Relaxed structures: RhCoAs

A uniaxial stress strained RhCoAs along [010]. Positive strain is tensile. The atoms and the rest of the lattice relaxed, so that the only stress is the imposed one.

RhCoAs (Pnma), +1.2% uniaxial strain along [010], spin-polarized, relaxed in PBE (VASP):
{"group": "Pnma", "cell": {"a": 5.92, "b": 3.833, "c": 6.986}, "sites": [["As", "4c", 0.2381, 0.25, 0.1251], ["Co", "4c", 0.1434, 0.75, 0.9385], ["Rh", "4c", 0.0345, 0.75, 0.3297]]}

RhCoAs (Pnma), +2.4% uniaxial strain along [010], spin-polarized, relaxed in PBE (VASP):
{"group": "Pnma", "cell": {"a": 5.89, "b": 3.878, "c": 6.967}, "sites": [["As", "4c", 0.2387, 0.25, 0.1244], ["Co", "4c", 0.144, 0.75, 0.9386], ["Rh", "4c", 0.0338, 0.75, 0.3291]]}

RhCoAs (Pnma), +3.6% uniaxial strain along [010], spin-polarized, relaxed in PBE (VASP):
{"group": "Pnma", "cell": {"a": 5.861, "b": 3.924, "c": 6.949}, "sites": [["As", "4c", 0.2392, 0.25, 0.1236], ["Co", "4c", 0.1446, 0.75, 0.9385], ["Rh", "4c", 0.0331, 0.75, 0.3284]]}

RhCoAs (Pnma), +3.6% uniaxial strain along [010], other dimensions held, spin-polarized, relaxed in PBE (VASP):
{"group": "Pnma", "cell": {"a": 5.952, "b": 3.924, "c": 7.009}, "sites": [["As", "4c", 0.2384, 0.25, 0.1241], ["Co", "4c", 0.1429, 0.75, 0.9382], ["Rh", "4c", 0.0345, 0.75, 0.3302]]}
